Relaxed structures from a DFT study of Ge on Hf's site in HfS2 (P-3m1)

They can include metastable forms and reference structures, such as a clean host or a free molecule. Learned potentials proposed many of the starting structures, and made any amorphous part.

A periodic cell (GeHf35S72, charge +1, atomic moments summing to 0.7 μB), relaxed in r2SCAN+rVV10:
108
Lattice="10.8913 -6.2881 -5.8801 0 12.5762 -5.8801 10.8913 6.2881 5.8801" pbc="T T T"
S 10.973 -1.991 -7.362
S 9.059 1.069 -7.317
S 12.739 1.098 -7.311
S 7.248 4.186 -7.313
S 10.877 4.199 -7.306
S 14.525 4.206 -7.314
S 9.062 7.344 -7.332
S 12.683 7.346 -7.321
S 16.319 7.317 -7.312
S 5.427 7.353 -7.332
S 18.118 10.415 -7.318
S 7.22 10.498 -7.318
S 10.873 10.48 -7.327
S 14.499 10.484 -7.306
S 3.566 10.576 -7.234
Hf 7.278 -0.008 -5.856
Hf 10.875 0.069 -5.913
Hf 14.609 0.153 -5.873
Hf 5.443 3.141 -5.864
Hf 9.063 3.163 -5.866
Hf 12.701 3.185 -5.882
Hf 16.359 3.183 -5.875
Hf 7.245 6.292 -5.897
Hf 10.873 6.303 -5.881
Hf 14.497 6.297 -5.883
Hf 18.131 6.253 -5.875
Hf 19.885 9.291 -5.871
Hf 5.419 9.428 -5.897
Hf 9.051 9.439 -5.891
Hf 12.685 9.434 -5.876
Hf 16.296 9.412 -5.878
Ge 21.469 12.053 -5.876
Hf 14.504 12.564 -5.854
Hf 1.814 9.377 -5.819
Hf 3.614 12.571 -5.645
S 11.238 -4.425 -4.99
S 9.133 -1.155 -4.517
S 5.45 5.24 -4.452
S 7.235 8.393 -4.463
S 9.048 11.534 -4.462
S 12.73 -0.897 -4.396
S 7.266 2.073 -4.432
S 10.888 2.127 -4.442
S 14.53 2.148 -4.418
S 16.31 5.235 -4.434
S 9.052 5.26 -4.448
S 12.685 5.261 -4.44
S 3.641 8.349 -4.437
S 18.086 8.32 -4.424
S 10.86 8.396 -4.45
S 14.486 8.379 -4.437
S 19.847 11.385 -4.403
S 1.689 11.452 -4.44
S 5.447 11.517 -4.383
S 12.675 11.524 -4.436
S 16.314 11.508 -4.44
S 18.139 4.185 -1.493
S 3.755 4.294 -1.483
S 5.484 7.371 -1.452
S 10.821 16.596 -1.463
S 19.96 0.901 -1.433
S 5.326 1.043 -1.355
S 9.054 1.044 -1.441
S 16.298 1.039 -1.434
S 12.701 1.053 -1.42
S 7.29 4.209 -1.429
S 10.917 4.184 -1.425
S 14.541 4.175 -1.405
S 9.103 7.332 -1.433
S 12.729 7.317 -1.42
S 16.355 7.316 -1.408
S 10.902 10.449 -1.435
S 7.268 10.455 -1.437
S 14.531 10.453 -1.435
S 9.051 13.539 -1.445
S 12.694 13.596 -1.43
S 1.449 1.231 -0.903
Hf 19.965 3.131 -0.227
Hf 18.1 -0.029 -0.05
Hf 7.245 0.013 -0.016
Hf 10.886 -0.002 -0.007
Hf 9.095 3.144 -0.006
Hf 12.711 3.133 0.026
Hf 16.344 3.118 0.026
Hf 5.509 3.165 0.04
Hf 2.021 3.512 -0.011
Hf 7.298 6.306 0.01
Hf 10.909 6.282 0.009
Hf 14.537 6.273 0.021
Hf 9.095 9.418 0.012
Hf 12.716 9.418 0.005
Hf 10.89 12.532 0.008
Hf 14.517 12.559 -0.017
S 7.286 2.094 1.445
S 10.889 2.083 1.443
S 18.269 2.091 1.362
S 9.086 5.232 1.435
S 16.371 5.213 1.447
S 5.472 5.295 1.439
S 7.271 8.396 1.445
S 9.066 11.504 1.443
S 12.719 11.514 1.435
S 14.543 2.09 1.46
S 3.673 2.223 1.478
S 12.717 5.234 1.461
S 10.909 8.371 1.45
S 14.527 8.372 1.457
S 10.85 14.61 1.451

A periodic cell (GeHf17S36), relaxed in r2SCAN+rVV10:
54
Lattice="10.8913 0 0 5.4457 9.4321 0 0 0 11.7602" pbc="T T T"
Hf 5.478 3.159 0
Hf 9.1 3.219 0.025
Hf 12.662 9.422 0.03
Ge 10.67 0.172 0.589
S 7.125 8.482 1.256
S 3.652 2.08 1.363
S 7.286 2.112 1.426
S 12.743 5.249 1.362
S 5.502 5.263 1.37
S 9.042 5.306 1.377
S 10.85 8.418 1.38
S 10.952 2.19 1.554
S 14.502 8.346 1.555
S 1.837 1.064 4.432
S 5.472 1.065 4.412
S 9.096 1.064 4.433
S 3.65 4.213 4.416
S 7.286 4.208 4.416
S 10.914 4.217 4.423
S 5.467 7.358 4.425
S 9.093 7.355 4.418
S 12.729 7.351 4.423
Hf 5.468 3.16 5.842
Hf 0.021 0.015 5.873
Hf 3.658 0.021 5.853
Hf 7.276 0.015 5.857
Hf 1.839 3.165 5.858
Hf 9.1 3.166 5.855
Hf 3.655 6.305 5.858
Hf 7.277 6.305 5.852
Hf 10.912 6.31 5.856
S 3.656 2.116 7.282
S 7.284 2.112 7.288
S 10.912 2.118 7.292
S 5.466 5.247 7.283
S 9.096 5.262 7.286
S 12.728 5.262 7.292
S 7.291 8.399 7.287
S 10.911 8.399 7.293
S 14.534 8.4 7.294
S 1.904 1.17 10.207
S 5.414 7.249 10.213
S 9.106 7.35 10.243
S 5.563 1.074 10.271
S 7.325 4.12 10.272
S 3.693 4.199 10.273
S 10.892 4.205 10.309
S 12.725 7.379 10.309
S 9.403 0.894 10.576
Hf 3.58 0.086 11.533
Hf 7.198 6.334 11.536
Hf 1.89 3.148 11.641
Hf 3.707 6.3 11.661
Hf 10.924 6.307 11.741

A periodic cell (GeHf17S36, charge +2), relaxed in r2SCAN+rVV10:
54
Lattice="10.8913 0 0 5.4457 9.4321 0 0 0 11.7602" pbc="T T T"
Hf 5.37 3.141 0.146
Hf 12.736 3.318 0.063
Hf 9.141 3.286 0.461
Ge 0.37 0.257 0.627
S 14.766 8.638 1.007
S 5.464 5.299 1.363
S 12.849 5.401 1.376
S 10.94 8.528 1.359
S 3.587 2.066 1.461
S 7.216 2.082 1.542
S 9.1 5.452 1.53
S 7.335 8.338 1.573
S 11.001 2.196 1.74
S 5.396 0.995 4.407
S 9.056 1.002 4.423
S 3.571 4.162 4.413
S 7.232 4.167 4.41
S 10.868 4.169 4.439
S 5.411 7.305 4.429
S 9.053 7.3 4.447
S 12.674 7.286 4.42
S 1.788 1.011 4.453
Hf 5.396 3.105 5.813
Hf 12.672 9.386 5.833
Hf 9.043 3.107 5.854
Hf 12.671 3.109 5.889
Hf 7.225 6.249 5.871
Hf 14.491 6.249 5.867
Hf 10.863 6.256 5.893
Hf 9.049 9.395 5.885
Hf 16.305 9.392 5.886
S 7.199 2.054 7.238
S 3.603 2.066 7.308
S 10.848 2.065 7.315
S 5.411 5.177 7.285
S 9.039 5.194 7.314
S 12.681 5.206 7.324
S 7.233 8.345 7.311
S 10.873 8.357 7.313
S 14.481 8.352 7.304
S 5.659 7.004 10.093
S 8.517 1.958 10.157
S 5.321 1.13 10.272
S 7.401 3.741 10.264
S 3.631 4.104 10.293
S 9.105 7.356 10.306
S 12.732 7.459 10.258
S 1.438 0.956 10.542
S 10.846 4.214 10.491
Hf 3.794 6.349 11.471
Hf 7.209 0.151 11.625
Hf 3.651 0.031 11.687
Hf 7.283 6.391 11.741
Hf 10.981 6.383 11.735

A periodic cell (GeHf17S36, charge +2), relaxed in HSE06:
54
Lattice="10.8913 0 0 5.4457 9.4321 0 0 0 11.7602" pbc="T T T"
Hf 5.483 3.178 0.096
Hf 9.058 9.366 0.123
Hf 7.36 6.378 0.228
Hf 14.553 6.391 0.161
S 10.434 0.587 1.385
S 7.261 2.057 1.404
S 3.548 2.16 1.41
S 12.753 5.186 1.423
S 10.985 8.342 1.431
S 9.179 5.092 1.46
S 5.453 5.285 1.517
S 7.543 8.288 1.629
S 14.353 8.635 1.558
S 1.835 1.083 4.446
S 5.456 1.084 4.441
S 9.088 1.088 4.447
S 3.645 4.219 4.44
S 7.273 4.221 4.445
S 10.908 4.216 4.446
S 5.462 7.359 4.453
S 9.093 7.36 4.468
S 12.72 7.359 4.451
Hf 0.018 0.03 5.873
Hf 3.649 0.035 5.886
Hf 7.264 0.03 5.879
Hf 1.835 3.177 5.88
Hf 5.458 3.179 5.874
Hf 9.087 3.185 5.885
Hf 3.646 6.308 5.884
Hf 7.276 6.309 5.893
Hf 10.907 6.309 5.894
S 3.647 2.132 7.322
S 7.269 2.128 7.31
S 10.906 2.128 7.308
S 5.458 5.265 7.327
S 9.093 5.266 7.331
S 12.723 5.265 7.327
S 7.276 8.413 7.314
S 10.908 8.412 7.319
S 14.534 8.411 7.303
S 8.999 1.062 10.104
S 1.819 1.052 10.315
S 5.344 1.132 10.33
S 3.783 4.389 10.297
S 10.905 4.049 10.409
S 7.243 4.245 10.364
S 9.082 7.314 10.379
S 12.76 7.295 10.35
S 5.489 7.406 10.424
Ge 10.812 0.126 10.983
Hf 2.084 3.31 11.543
Hf 7.096 0.015 11.602
Hf 8.922 3.165 11.677
Hf 10.907 6.259 11.753

A periodic cell (GeHf17S36, charge +1, net moment 1 μB), relaxed in HSE06:
54
Lattice="10.8913 0 0 5.4457 9.4321 0 0 0 11.7602" pbc="T T T"
Hf 14.531 6.306 0.016
Hf 5.506 3.138 0.061
Hf 7.311 6.26 0.079
Hf 3.625 0.009 0.263
S 11.259 1.822 0.887
S 7.399 2.093 1.374
S 9.132 5.095 1.366
S 7.132 8.331 1.434
S 3.677 2.219 1.499
S 5.452 5.241 1.462
S 12.68 5.332 1.479
S 14.444 8.329 1.477
S 10.909 8.364 1.506
S 1.825 1.061 4.439
S 5.456 1.068 4.442
S 9.09 1.067 4.434
S 7.268 4.202 4.447
S 10.9 4.196 4.433
S 5.461 7.345 4.45
S 9.078 7.347 4.438
S 12.719 7.348 4.437
S 3.646 4.201 4.452
Hf 0.009 0.013 5.878
Hf 3.644 0.01 5.876
Hf 7.271 0.013 5.875
Hf 1.824 3.156 5.88
Hf 5.459 3.154 5.889
Hf 9.082 3.158 5.882
Hf 3.642 6.301 5.878
Hf 7.272 6.297 5.885
Hf 10.899 6.3 5.869
S 3.635 2.103 7.325
S 7.276 2.1 7.323
S 10.9 2.108 7.321
S 5.454 5.253 7.322
S 9.093 5.255 7.317
S 12.713 5.255 7.308
S 7.273 8.402 7.322
S 10.904 8.392 7.309
S 14.528 8.396 7.309
S 9.091 0.876 10.328
S 3.756 4.22 10.267
S 7.275 4.195 10.264
S 10.962 4.283 10.257
S 5.433 7.22 10.285
S 12.702 7.324 10.303
S 5.301 1.042 10.387
S 9.023 7.465 10.396
S 1.456 1.201 10.839
Hf 9.083 3.118 11.519
Hf 7.194 0.01 11.687
Hf 12.88 3.462 11.72
Hf 10.852 6.336 11.704
Ge 5.169 8.952 11.755

A periodic cell (GeHf17S36), relaxed in HSE06:
54
Lattice="10.8913 0 0 5.4457 9.4321 0 0 0 11.7602" pbc="T T T"
Ge 0.004 0.001 0.006
Hf 5.451 3.144 0.006
Hf 9.088 3.132 0.001
Hf 3.636 6.297 0.014
Hf 12.716 9.428 0.014
S 10.898 1.99 1.377
S 3.636 2.095 1.418
S 7.263 2.099 1.43
S 5.454 5.238 1.427
S 9.073 5.235 1.43
S 12.709 5.23 1.431
S 7.172 8.44 1.376
S 10.887 8.389 1.434
S 14.612 8.434 1.388
S 1.816 1.049 4.45
S 9.077 1.049 4.448
S 10.893 4.186 4.444
S 5.447 7.338 4.449
S 9.074 7.338 4.448
S 12.712 7.338 4.444
S 5.448 1.054 4.454
S 3.633 4.19 4.453
S 7.26 4.189 4.453
Hf 3.629 0.003 5.881
Hf 7.266 0.001 5.879
Hf 10.891 0.002 5.88
Hf 1.815 3.142 5.881
Hf 5.447 3.146 5.889
Hf 9.079 3.141 5.88
Hf 3.634 6.289 5.879
Hf 7.258 6.287 5.88
Hf 10.894 6.286 5.871
S 3.629 2.096 7.317
S 7.264 2.095 7.315
S 10.892 2.096 7.312
S 5.445 5.244 7.318
S 9.08 5.241 7.306
S 12.707 5.241 7.307
S 7.261 8.383 7.308
S 10.893 8.38 7.305
S 14.522 8.382 7.31
S 5.459 1.043 10.326
S 3.635 4.204 10.328
S 7.273 4.197 10.332
S 10.894 4.198 10.33
S 9.086 7.335 10.326
S 12.706 7.336 10.341
S 1.733 0.998 10.374
S 9.175 0.993 10.387
S 5.448 7.445 10.385
Hf 3.63 0.002 11.744
Hf 1.82 3.135 11.742
Hf 7.263 6.305 11.757
Hf 10.894 6.288 11.756

A periodic cell (GeHf17S36, charge -1, net moment 1 μB), relaxed in HSE06:
54
Lattice="10.8913 0 0 5.4457 9.4321 0 0 0 11.7602" pbc="T T T"
Ge 0.005 0.002 0.003
Hf 10.884 6.286 0.028
Hf 14.52 6.305 -0.001
S 3.656 2.112 1.426
S 7.25 2.102 1.424
S 10.905 2.07 1.388
S 5.445 5.236 1.424
S 9.059 5.232 1.426
S 12.705 5.241 1.439
S 7.241 8.418 1.385
S 10.889 8.382 1.445
S 14.553 8.408 1.377
S 1.816 1.048 4.447
S 9.078 1.049 4.445
S 5.448 1.052 4.45
S 10.893 4.189 4.447
S 5.448 7.34 4.445
S 9.074 7.34 4.445
S 12.712 7.34 4.444
S 3.634 4.192 4.452
S 7.261 4.191 4.45
Hf 0 0.001 5.877
Hf 3.631 0.003 5.877
Hf 7.265 0.003 5.876
Hf 1.816 3.141 5.879
Hf 5.448 3.145 5.884
Hf 9.077 3.14 5.877
Hf 3.635 6.292 5.875
Hf 7.259 6.29 5.876
Hf 10.893 6.291 5.87
S 3.631 2.096 7.311
S 7.263 2.095 7.311
S 10.892 2.096 7.308
S 5.446 5.243 7.31
S 9.079 5.241 7.301
S 12.708 5.242 7.301
S 7.261 8.385 7.306
S 10.894 8.384 7.303
S 14.522 8.385 7.307
S 5.449 1.059 10.308
S 3.634 4.198 10.311
S 7.279 4.206 10.326
S 10.896 4.206 10.328
S 9.09 7.336 10.325
S 12.682 7.324 10.325
S 1.786 1.029 10.377
S 9.098 1.02 10.369
S 5.435 7.369 10.365
Hf 5.452 3.155 11.727
Hf 3.631 0.009 11.751
Hf 1.82 3.134 11.751
Hf 9.094 3.113 11.753
Hf 7.246 6.324 11.755
Hf 12.71 9.427 11.758

A periodic cell (GeHf17S36, charge -2), relaxed in HSE06:
54
Lattice="10.8913 0 0 5.4457 9.4321 0 0 0 11.7602" pbc="T T T"
Ge 0.005 0.003 0.003
Hf 3.631 0.01 0.005
Hf 1.826 3.124 0.005
Hf 9.108 3.088 0.001
Hf 10.882 6.275 0.054
S 3.681 2.121 1.442
S 7.247 2.099 1.434
S 10.917 2.16 1.419
S 5.446 5.232 1.429
S 9.051 5.224 1.423
S 7.327 8.381 1.413
S 14.481 8.366 1.386
S 12.706 5.245 1.45
S 10.897 8.368 1.454
S 9.078 1.05 4.449
S 10.892 4.188 4.449
S 5.447 7.339 4.449
S 12.711 7.338 4.45
S 1.815 1.05 4.451
S 5.447 1.052 4.455
S 3.632 4.19 4.454
S 7.262 4.189 4.453
S 9.075 7.337 4.451
Hf 0 0.002 5.88
Hf 3.63 0.002 5.88
Hf 7.265 0.001 5.88
Hf 1.814 3.143 5.882
Hf 5.446 3.146 5.888
Hf 9.078 3.143 5.881
Hf 3.634 6.288 5.879
Hf 7.26 6.287 5.879
Hf 10.894 6.286 5.873
S 3.629 2.096 7.312
S 7.263 2.096 7.311
S 10.892 2.095 7.312
S 5.446 5.243 7.312
S 9.078 5.241 7.306
S 12.708 5.241 7.306
S 7.26 8.383 7.308
S 10.893 8.381 7.304
S 14.523 8.382 7.309
S 5.447 1.064 10.306
S 9.018 1.053 10.349
S 3.641 4.186 10.309
S 7.296 4.21 10.336
S 10.901 4.201 10.33
S 5.429 7.272 10.34
S 9.101 7.335 10.326
S 12.666 7.312 10.318
S 1.864 1.066 10.373
Hf 5.467 3.157 11.706
Hf 7.239 6.347 11.758
Hf 14.523 6.308 11.754
Hf 12.713 9.422 11.755

A periodic cell (GeHf17S36, charge +2), relaxed in DD-RSH-CAM:
54
Lattice="10.8913 0 0 5.4457 9.4321 0 0 0 11.7602" pbc="T T T"
Hf 5.483 3.18 0.1
Hf 9.058 9.37 0.124
Hf 7.359 6.376 0.231
Hf 14.553 6.394 0.164
S 10.434 0.583 1.383
S 7.263 2.055 1.407
S 3.543 2.162 1.414
S 12.751 5.183 1.424
S 10.987 8.342 1.434
S 9.182 5.09 1.463
S 5.451 5.286 1.525
S 7.542 8.291 1.635
S 14.351 8.639 1.562
S 1.835 1.082 4.442
S 5.456 1.083 4.438
S 9.088 1.087 4.442
S 3.645 4.22 4.438
S 7.273 4.222 4.443
S 10.907 4.217 4.444
S 5.462 7.358 4.449
S 12.721 7.359 4.447
S 9.092 7.361 4.464
Hf 0.019 0.03 5.873
Hf 3.649 0.036 5.886
Hf 7.265 0.03 5.879
Hf 1.835 3.176 5.881
Hf 5.458 3.178 5.875
Hf 9.087 3.183 5.885
Hf 3.646 6.309 5.884
Hf 7.275 6.31 5.893
Hf 10.907 6.311 5.893
S 3.647 2.132 7.327
S 7.27 2.127 7.314
S 10.906 2.127 7.312
S 5.457 5.265 7.33
S 9.093 5.266 7.333
S 12.723 5.265 7.329
S 7.276 8.414 7.318
S 10.909 8.413 7.322
S 14.534 8.412 7.307
S 9.003 1.059 10.1
S 1.816 1.049 10.31
S 5.341 1.136 10.326
S 3.787 4.392 10.294
S 12.762 7.294 10.346
S 10.904 4.052 10.4
S 7.244 4.244 10.363
S 9.079 7.316 10.379
S 5.49 7.402 10.42
Ge 10.812 0.121 10.983
Hf 2.084 3.31 11.536
Hf 7.096 0.016 11.599
Hf 8.926 3.162 11.677
Hf 10.907 6.259 11.753

A periodic cell (GeHf17S36, charge +1, net moment 1 μB), relaxed in DD-RSH-CAM:
54
Lattice="10.8913 0 0 5.4457 9.4321 0 0 0 11.7602" pbc="T T T"
Hf 14.531 6.307 0.016
Hf 5.506 3.138 0.06
Hf 7.31 6.26 0.081
Hf 3.624 0.009 0.268
S 11.256 1.815 0.885
S 7.4 2.093 1.374
S 9.132 5.092 1.366
S 7.124 8.334 1.436
S 3.675 2.22 1.503
S 5.451 5.24 1.465
S 12.68 5.331 1.479
S 14.451 8.335 1.477
S 10.912 8.362 1.509
S 1.825 1.061 4.437
S 5.456 1.068 4.44
S 9.09 1.067 4.431
S 3.646 4.2 4.449
S 7.267 4.203 4.445
S 10.9 4.196 4.43
S 5.461 7.345 4.447
S 9.077 7.347 4.435
S 12.719 7.348 4.434
Hf 0.009 0.013 5.878
Hf 3.645 0.011 5.876
Hf 7.271 0.013 5.874
Hf 1.824 3.156 5.88
Hf 5.46 3.155 5.891
Hf 9.082 3.159 5.882
Hf 3.642 6.301 5.878
Hf 7.272 6.297 5.886
Hf 10.899 6.3 5.868
S 3.635 2.103 7.328
S 7.276 2.1 7.325
S 10.9 2.108 7.323
S 5.454 5.254 7.326
S 9.094 5.255 7.319
S 12.713 5.256 7.31
S 7.273 8.402 7.325
S 10.904 8.392 7.311
S 14.528 8.397 7.311
S 9.096 0.869 10.327
S 3.756 4.221 10.266
S 7.273 4.197 10.261
S 10.963 4.282 10.253
S 5.435 7.228 10.286
S 12.701 7.323 10.3
S 5.298 1.041 10.386
S 9.021 7.467 10.396
S 1.453 1.194 10.84
Hf 9.083 3.116 11.514
Hf 7.193 0.009 11.687
Hf 12.879 3.458 11.719
Hf 10.852 6.336 11.705
Ge 5.17 8.956 11.755

A periodic cell (GeHf17S36), relaxed in DD-RSH-CAM:
54
Lattice="10.8913 0 0 5.4457 9.4321 0 0 0 11.7602" pbc="T T T"
Ge 0.004 0.001 0.006
Hf 5.451 3.144 0.005
Hf 9.088 3.13 0.001
Hf 3.636 6.297 0.014
Hf 12.715 9.429 0.014
S 10.899 1.985 1.378
S 3.636 2.096 1.422
S 7.263 2.099 1.434
S 5.454 5.239 1.43
S 9.073 5.236 1.433
S 12.709 5.23 1.435
S 7.169 8.443 1.377
S 10.887 8.388 1.438
S 14.616 8.437 1.388
S 1.816 1.049 4.446
S 9.077 1.048 4.444
S 5.447 1.053 4.45
S 3.633 4.19 4.449
S 7.26 4.189 4.45
S 10.893 4.186 4.441
S 5.447 7.338 4.446
S 9.074 7.338 4.444
S 12.712 7.338 4.44
Hf 3.629 0.003 5.881
Hf 7.266 0.001 5.879
Hf 10.891 0.002 5.88
Hf 1.815 3.141 5.882
Hf 5.446 3.146 5.889
Hf 9.079 3.14 5.88
Hf 3.634 6.289 5.879
Hf 7.258 6.288 5.88
Hf 10.894 6.286 5.871
S 3.629 2.096 7.321
S 7.264 2.095 7.319
S 10.893 2.096 7.315
S 5.445 5.243 7.321
S 9.08 5.241 7.308
S 12.707 5.241 7.311
S 7.262 8.384 7.312
S 10.893 8.381 7.309
S 14.522 8.383 7.313
S 5.459 1.044 10.322
S 3.636 4.203 10.324
S 7.273 4.197 10.329
S 10.894 4.197 10.328
S 9.086 7.335 10.323
S 12.707 7.336 10.338
S 1.729 0.995 10.373
S 9.178 0.99 10.385
S 5.448 7.449 10.384
Hf 3.63 0.002 11.745
Hf 1.82 3.135 11.742
Hf 7.263 6.305 11.757
Hf 10.895 6.288 11.757

A periodic cell (GeHf17S36, charge -1, net moment 1 μB), relaxed in DD-RSH-CAM:
54
Lattice="10.8913 0 0 5.4457 9.4321 0 0 0 11.7602" pbc="T T T"
Ge 0.005 0.002 0.003
Hf 10.884 6.286 0.03
Hf 14.518 6.302 -0.001
S 3.657 2.112 1.429
S 7.249 2.102 1.427
S 10.907 2.065 1.388
S 5.444 5.235 1.427
S 9.059 5.231 1.43
S 12.704 5.241 1.446
S 7.238 8.422 1.384
S 14.557 8.411 1.375
S 10.89 8.38 1.452
S 1.816 1.048 4.444
S 9.078 1.048 4.441
S 5.447 1.052 4.446
S 3.634 4.192 4.448
S 7.26 4.191 4.447
S 10.893 4.189 4.442
S 5.447 7.34 4.441
S 9.074 7.34 4.441
S 12.712 7.34 4.44
Hf 0 0.001 5.877
Hf 3.63 0.002 5.877
Hf 7.265 0.003 5.876
Hf 1.816 3.141 5.879
Hf 5.447 3.145 5.884
Hf 9.077 3.141 5.877
Hf 3.635 6.292 5.875
Hf 7.259 6.291 5.876
Hf 10.893 6.29 5.87
S 3.631 2.095 7.316
S 7.263 2.095 7.315
S 10.892 2.096 7.311
S 5.447 5.243 7.313
S 9.079 5.241 7.305
S 12.708 5.242 7.305
S 7.262 8.386 7.309
S 10.894 8.384 7.306
S 14.523 8.385 7.31
S 5.449 1.061 10.301
S 3.634 4.197 10.305
S 7.279 4.206 10.322
S 10.896 4.206 10.325
S 9.09 7.336 10.323
S 12.682 7.324 10.322
S 1.782 1.027 10.378
S 9.102 1.016 10.369
S 5.433 7.374 10.365
Hf 5.453 3.155 11.725
Hf 3.635 0.01 11.751
Hf 1.821 3.137 11.751
Hf 9.094 3.112 11.753
Hf 7.246 6.324 11.755
Hf 12.706 9.427 11.758

A periodic cell (GeHf17S36, charge -2), relaxed in DD-RSH-CAM:
54
Lattice="10.8913 0 0 5.4457 9.4321 0 0 0 11.7602" pbc="T T T"
Ge 0.005 0.002 0.002
Hf 3.637 0.012 0.006
Hf 1.83 3.128 0.005
Hf 9.108 3.089 0.001
Hf 10.883 6.276 0.058
S 3.683 2.121 1.446
S 7.245 2.099 1.435
S 10.919 2.153 1.417
S 5.446 5.232 1.431
S 9.05 5.223 1.428
S 7.323 8.386 1.411
S 14.487 8.37 1.382
S 12.706 5.246 1.458
S 10.897 8.366 1.462
S 1.815 1.049 4.447
S 9.078 1.049 4.446
S 10.892 4.187 4.446
S 5.447 7.339 4.446
S 9.075 7.338 4.446
S 12.711 7.339 4.445
S 5.447 1.052 4.452
S 3.632 4.19 4.451
S 7.261 4.19 4.45
Hf 0 0.001 5.88
Hf 3.63 0.001 5.88
Hf 7.264 0.001 5.88
Hf 1.815 3.143 5.882
Hf 5.446 3.145 5.889
Hf 9.078 3.142 5.882
Hf 3.634 6.289 5.879
Hf 7.26 6.288 5.878
Hf 10.893 6.287 5.871
S 3.629 2.095 7.316
S 7.264 2.095 7.316
S 10.892 2.095 7.316
S 5.447 5.244 7.316
S 9.078 5.241 7.309
S 12.707 5.241 7.309
S 7.261 8.383 7.312
S 10.893 8.381 7.308
S 14.524 8.383 7.312
S 5.446 1.066 10.298
S 3.641 4.186 10.301
S 7.297 4.211 10.332
S 10.902 4.201 10.329
S 5.427 7.278 10.342
S 9.102 7.335 10.325
S 12.665 7.311 10.315
S 9.023 1.047 10.351
S 1.857 1.063 10.377
Hf 5.465 3.157 11.702
Hf 7.24 6.346 11.758
Hf 14.519 6.303 11.753
Hf 12.707 9.421 11.754
